Relaxed structures: CsNaZn2P2

Superlattices of CsNaZn2P2 and CsNaZn2As2 were built with (100) interfaces. Each has n planes of P and then n of As, and n was varied. Indices refer to the conventional cell of the ordered crystal (P4mm). Each stands free: its atoms and lattice relaxed, so the two kinds of layer share one in-plane lattice. The two pure crystals are given unstrained, in the same structure.

CsNaZn2P2 (P4mm), relaxed in PBEsol (VASP):
{"group": "P4mm", "cell": {"a": 4.07, "c": 8.537}, "sites": [["Cs", "1a", 0, 0, 0.9901], ["Na", "1b", 0.5, 0.5, 0.3564], ["P", "1a", 0, 0, 0.4403], ["P", "1b", 0.5, 0.5, 0.7756], ["Zn", "2c", 0, 0.5, 0.6171]]}

CsNaZn2AsP (P4mm), 1 + 1 superlattice, relaxed in PBEsol (VASP):
{"group": "P4mm", "cell": {"a": 4.13, "c": 8.623}, "sites": [["As", "1a", 0, 0, 0.4341], ["Cs", "1a", 0, 0, 0.9867], ["Na", "1b", 0.5, 0.5, 0.3588], ["P", "1b", 0.5, 0.5, 0.7752], ["Zn", "2c", 0, 0.5, 0.6208]]}

CsNaZn2AsP (P4mm), 1 + 1 superlattice, relaxed in r2SCAN (VASP):
{"group": "P4mm", "cell": {"a": 4.163, "c": 8.765}, "sites": [["As", "1a", 0, 0, 0.4347], ["Cs", "1a", 0, 0, 0.9888], ["Na", "1b", 0.5, 0.5, 0.366], ["P", "1b", 0.5, 0.5, 0.7691], ["Zn", "2c", 0, 0.5, 0.6189]]}

CsNaZn2AsP (Pm), 2 + 2 superlattice, relaxed in PBEsol (VASP):
{"group": "Pm", "cell": {"a": 8.265, "b": 4.132, "c": 8.612, "beta": 90.11}, "sites": [["As", "1a", 0.0001, 0, 0.5703], ["As", "1b", 0.7501, 0.5, 0.2152], ["Cs", "1a", 0.0069, 0, 0.0115], ["Cs", "1a", 0.4922, 0, 0.0084], ["Na", "1b", 0.256, 0.5, 0.6412], ["Na", "1b", 0.7445, 0.5, 0.6433], ["P", "1a", 0.5002, 0, 0.5561], ["P", "1b", 0.2497, 0.5, 0.2282], ["Zn", "1a", 0.254, 0, 0.3822], ["Zn", "1a", 0.7458, 0, 0.3843], ["Zn", "1b", 0.0029, 0.5, 0.3841], ["Zn", "1b", 0.4975, 0.5, 0.3823]]}

CsNaZn2AsP (Pm), 2 + 2 superlattice, relaxed in r2SCAN (VASP):
{"group": "Pm", "cell": {"a": 8.325, "b": 4.164, "c": 8.767, "beta": 90.2}, "sites": [["As", "1a", 0.0005, 0, 0.5686], ["As", "1b", 0.7495, 0.5, 0.2216], ["Cs", "1a", 0.0057, 0, 0.0103], ["Cs", "1a", 0.4921, 0, 0.006], ["Na", "1b", 0.2551, 0.5, 0.634], ["Na", "1b", 0.7464, 0.5, 0.6367], ["P", "1a", 0.5006, 0, 0.5562], ["P", "1b", 0.2497, 0.5, 0.2345], ["Zn", "1a", 0.2557, 0, 0.3836], ["Zn", "1a", 0.7445, 0, 0.3864], ["Zn", "1b", 0.0023, 0.5, 0.3853], ["Zn", "1b", 0.498, 0.5, 0.3839]]}

CsNaZn2As2 (P4mm), relaxed in PBEsol (VASP):
{"group": "P4mm", "cell": {"a": 4.197, "c": 8.678}, "sites": [["As", "1a", 0, 0, 0.4332], ["As", "1b", 0.5, 0.5, 0.781], ["Cs", "1a", 0, 0, 0.9903], ["Na", "1b", 0.5, 0.5, 0.3593], ["Zn", "2c", 0, 0.5, 0.6163]]}

CsNaZn2As2 (P4mm), relaxed in r2SCAN (VASP):
{"group": "P4mm", "cell": {"a": 4.224, "c": 8.852}, "sites": [["As", "1a", 0, 0, 0.4343], ["As", "1b", 0.5, 0.5, 0.7745], ["Cs", "1a", 0, 0, 0.9919], ["Na", "1b", 0.5, 0.5, 0.3665], ["Zn", "2c", 0, 0.5, 0.6147]]}
